Relaxed structures: Pb2SnSeTe2

In Pb2SnSeTe2, a fraction x of the Se atoms was replaced by S. Every composition used one cell of 12 atoms with 2 of these sites, and the atoms and the lattice relaxed.

Pb2SnSeTe2 (C2), relaxed in HSE06 (our DFT code):
{"group": "C2", "cell": {"a": 7.776, "b": 13.578, "c": 4.479, "beta": 125.16}, "sites": [["Pb", "2b", 0, 0.4823, 0.5], ["Pb", "2b", 0, 0.8295, 0.5], ["Se", "2a", 0, 0.3346, 0], ["Sn", "2b", 0, 0.1714, 0.5], ["Te", "2a", 0, 0.0144, 0], ["Te", "2a", 0, 0.6678, 0]]}

Pb2SnSeTe2 (started in C2), relaxed in r2SCAN (our DFT code):
{"group": "Imm2", "cell": {"a": 4.489, "b": 6.369, "c": 13.625}, "sites": [["Pb", "2b", 0, 0.5, 0.0184], ["Pb", "2b", 0, 0.5, 0.6708], ["Se", "2a", 0, 0, 0.6649], ["Sn", "2b", 0, 0.5, 0.3292], ["Te", "2a", 0, 0, 0.3316], ["Te", "2a", 0, 0, 0.9851]]}

Pb2SnSeTe2 (C2), relaxed in optPBE-vdW (VASP):
{"group": "C2", "cell": {"a": 7.883, "b": 13.73, "c": 4.542, "beta": 125.18}, "sites": [["Pb", "2b", 0, 0.1694, 0.5], ["Pb", "2b", 0, 0.5166, 0.5], ["Se", "2a", 0, 0.6662, 0], ["Sn", "2b", 0, 0.8276, 0.5], ["Te", "2a", 0, 0.333, 0], ["Te", "2a", 0, 0.9872, 0]]}

Pb2SnSeTe2 (C2), relaxed in AM05 (VASP):
{"group": "C2", "cell": {"a": 7.71, "b": 13.369, "c": 4.444, "beta": 125.18}, "sites": [["Pb", "2b", 0, 0.1671, 0.5], ["Pb", "2b", 0, 0.5147, 0.5], ["Se", "2a", 0, 0.6697, 0], ["Sn", "2b", 0, 0.8245, 0.5], ["Te", "2a", 0, 0.3357, 0], ["Te", "2a", 0, 0.9883, 0]]}

Pb2SnSeTe2 (started in C2), relaxed in r2SCAN+rVV10 (our DFT code):
{"group": "Imm2", "cell": {"a": 4.465, "b": 6.33, "c": 13.444}, "sites": [["Pb", "2b", 0, 0.5, 0.0154], ["Pb", "2b", 0, 0.5, 0.668], ["Se", "2a", 0, 0, 0.6684], ["Sn", "2b", 0, 0.5, 0.3259], ["Te", "2a", 0, 0, 0.3346], ["Te", "2a", 0, 0, 0.9878]]}

Pb2SnSeTe2 (C2), relaxed in PBE0 (VASP):
{"group": "C2", "cell": {"a": 7.763, "b": 13.561, "c": 4.471, "beta": 125.15}, "sites": [["Pb", "2b", 0, 0.4825, 0.5], ["Pb", "2b", 0, 0.8296, 0.5], ["Se", "2a", 0, 0.3345, 0], ["Sn", "2b", 0, 0.1716, 0.5], ["Te", "2a", 0, 0.0142, 0], ["Te", "2a", 0, 0.6676, 0]]}

Pb2SnSeTe2 (C2), relaxed in PBEsol (CP2K):
{"group": "C2", "cell": {"a": 7.789, "b": 13.471, "c": 4.496, "beta": 125.18}, "sites": [["Pb", "2b", 0, 0.1656, 0.5], ["Pb", "2b", 0, 0.513, 0.5], ["Se", "2a", 0, 0.6711, 0], ["Sn", "2b", 0, 0.8225, 0.5], ["Te", "2a", 0, 0.3375, 0], ["Te", "2a", 0, 0.9903, 0]]}

Pb4Sn2SeSTe4 (C2), relaxed in r2SCAN (our DFT code):
{"group": "C2", "cell": {"a": 7.754, "b": 13.592, "c": 7.753, "beta": 109.72}, "sites": [["Pb", "4c", 0.2441, 0.9776, 0.7434], ["Pb", "4c", 0.2444, 0.8291, 0.2544], ["S", "2b", 0, 0.8379, 0.5], ["Se", "2a", 0, 0.3346, 0], ["Sn", "4c", 0.2492, 0.6727, 0.7509], ["Te", "2a", 0, 0.0174, 0], ["Te", "2a", 0, 0.6673, 0], ["Te", "2b", 0, 0.1689, 0.5], ["Te", "2b", 0, 0.5152, 0.5]]}

Pb4Sn2SeSTe4 (C2), relaxed in optPBE-vdW (VASP):
{"group": "C2", "cell": {"a": 7.843, "b": 13.684, "c": 7.842, "beta": 109.73}, "sites": [["Pb", "4c", 0.2436, 0.9791, 0.7435], ["Pb", "4c", 0.2441, 0.8302, 0.2534], ["S", "2b", 0, 0.836, 0.5], ["Se", "2a", 0, 0.3341, 0], ["Sn", "4c", 0.2478, 0.6743, 0.7493], ["Te", "2a", 0, 0.016, 0], ["Te", "2a", 0, 0.6655, 0], ["Te", "2b", 0, 0.168, 0.5], ["Te", "2b", 0, 0.5133, 0.5]]}

Pb4Sn2SeSTe4 (C2), relaxed in AM05 (VASP):
{"group": "C2", "cell": {"a": 7.671, "b": 13.299, "c": 7.674, "beta": 109.72}, "sites": [["Pb", "4c", 0.2435, 0.8326, 0.2524], ["Pb", "4c", 0.2442, 0.9813, 0.7449], ["S", "2b", 0, 0.8305, 0.5], ["Se", "2a", 0, 0.3308, 0], ["Sn", "4c", 0.2456, 0.6784, 0.7465], ["Te", "2a", 0, 0.0153, 0], ["Te", "2a", 0, 0.6617, 0], ["Te", "2b", 0, 0.1654, 0.5], ["Te", "2b", 0, 0.5116, 0.5]]}

Pb4Sn2SeSTe4 (C2), relaxed in r2SCAN+rVV10 (our DFT code):
{"group": "C2", "cell": {"a": 7.708, "b": 13.392, "c": 7.709, "beta": 109.68}, "sites": [["Pb", "4c", 0.2438, 0.8313, 0.2533], ["Pb", "4c", 0.2442, 0.98, 0.7443], ["S", "2b", 0, 0.8333, 0.5], ["Se", "2a", 0, 0.3324, 0], ["Sn", "4c", 0.2472, 0.6761, 0.7485], ["Te", "2a", 0, 0.0159, 0], ["Te", "2a", 0, 0.6638, 0], ["Te", "2b", 0, 0.1667, 0.5], ["Te", "2b", 0, 0.5129, 0.5]]}

Pb4Sn2SeSTe4 (C2), relaxed in PBE0 (VASP):
{"group": "C2", "cell": {"a": 7.729, "b": 13.534, "c": 7.724, "beta": 109.81}, "sites": [["Pb", "4c", 0.2439, 0.9782, 0.7433], ["Pb", "4c", 0.2446, 0.8291, 0.2539], ["S", "2b", 0, 0.8376, 0.5], ["Se", "2a", 0, 0.3344, 0], ["Sn", "4c", 0.2487, 0.6732, 0.7505], ["Te", "2a", 0, 0.0173, 0], ["Te", "2a", 0, 0.6665, 0], ["Te", "2b", 0, 0.1684, 0.5], ["Te", "2b", 0, 0.5146, 0.5]]}

Pb4Sn2SeSTe4 (C2), relaxed in PBEsol (CP2K):
{"group": "C2", "cell": {"a": 7.755, "b": 13.408, "c": 7.752, "beta": 109.64}, "sites": [["Pb", "4c", 0.2436, 0.8336, 0.2518], ["Pb", "4c", 0.2443, 0.9824, 0.7451], ["S", "2b", 0, 0.8296, 0.5], ["Se", "2a", 0, 0.33, 0], ["Sn", "4c", 0.245, 0.6798, 0.7457], ["Te", "2a", 0, 0.0141, 0], ["Te", "2a", 0, 0.6603, 0], ["Te", "2b", 0, 0.1641, 0.5], ["Te", "2b", 0, 0.5103, 0.5]]}

Pb2SnSTe2 (Imm2), relaxed in HSE06 (our DFT code):
{"group": "Imm2", "cell": {"a": 4.421, "b": 6.308, "c": 13.475}, "sites": [["Pb", "2b", 0, 0.5, 0.3293], ["Pb", "2b", 0, 0.5, 0.9743], ["S", "2a", 0, 0, 0.3361], ["Sn", "2b", 0, 0.5, 0.6761], ["Te", "2a", 0, 0, 0.0175], ["Te", "2a", 0, 0, 0.6667]]}

Pb2SnSTe2 (started in Imm2), relaxed in optPBE-vdW (VASP):
{"group": "C2", "cell": {"a": 7.803, "b": 13.609, "c": 4.481, "beta": 125.04}, "sites": [["Pb", "2b", 0, 0.1695, 0.5], ["Pb", "2b", 0, 0.5244, 0.5], ["S", "2a", 0, 0.6653, 0], ["Sn", "2b", 0, 0.8223, 0.5], ["Te", "2a", 0, 0.3344, 0], ["Te", "2a", 0, 0.9841, 0]]}

Pb2SnSTe2 (started in Imm2), relaxed in AM05 (VASP):
{"group": "C2", "cell": {"a": 7.636, "b": 13.177, "c": 4.397, "beta": 125.13}, "sites": [["Pb", "2b", 0, 0.1664, 0.5], ["Pb", "2b", 0, 0.5217, 0.5], ["S", "2a", 0, 0.6707, 0], ["Sn", "2b", 0, 0.8171, 0.5], ["Te", "2a", 0, 0.3384, 0], ["Te", "2a", 0, 0.9856, 0]]}

Pb2SnSTe2 (started in Imm2), relaxed in r2SCAN+rVV10 (our DFT code):
{"group": "C2", "cell": {"a": 7.673, "b": 13.316, "c": 4.412, "beta": 125.09}, "sites": [["Pb", "2b", 0, 0.1684, 0.5], ["Pb", "2b", 0, 0.5234, 0.5], ["S", "2a", 0, 0.6673, 0], ["Sn", "2b", 0, 0.8207, 0.5], ["Te", "2a", 0, 0.3359, 0], ["Te", "2a", 0, 0.9843, 0]]}

Pb2SnSTe2 (started in Imm2), relaxed in PBE0 (VASP):
{"group": "C2", "cell": {"a": 7.689, "b": 13.45, "c": 4.414, "beta": 125.0}, "sites": [["Pb", "2b", 0, 0.4747, 0.5], ["Pb", "2b", 0, 0.8295, 0.5], ["S", "2a", 0, 0.3357, 0], ["Sn", "2b", 0, 0.1766, 0.5], ["Te", "2a", 0, 0.0172, 0], ["Te", "2a", 0, 0.6663, 0]]}

Pb2SnSTe2 (started in Imm2), relaxed in PBEsol (CP2K):
{"group": "C2", "cell": {"a": 7.712, "b": 13.338, "c": 4.436, "beta": 125.08}, "sites": [["Pb", "2b", 0, 0.1664, 0.5], ["Pb", "2b", 0, 0.5213, 0.5], ["S", "2a", 0, 0.6702, 0], ["Sn", "2b", 0, 0.8169, 0.5], ["Te", "2a", 0, 0.3391, 0], ["Te", "2a", 0, 0.9862, 0]]}
